Relaxed structures: HfTi2N3

In HfTi2N3, every Ti atom was replaced by V or Cr. Each began in the structure of HfTi2N3, and the atoms and the lattice relaxed within its symmetry.

HfCr2N3 (I4/mmm), held on the lattice of HfTi2N3, spin-polarized, relaxed in PBEsol (VASP):
{"group": "I4/mmm", "cell": {"a": 3.06, "c": 12.969}, "sites": [["Cr", "4e", 0, 0, 0.3277], ["Hf", "2a", 0, 0, 0], ["N", "2b", 0, 0, 0.5], ["N", "4e", 0, 0, 0.1722]]}
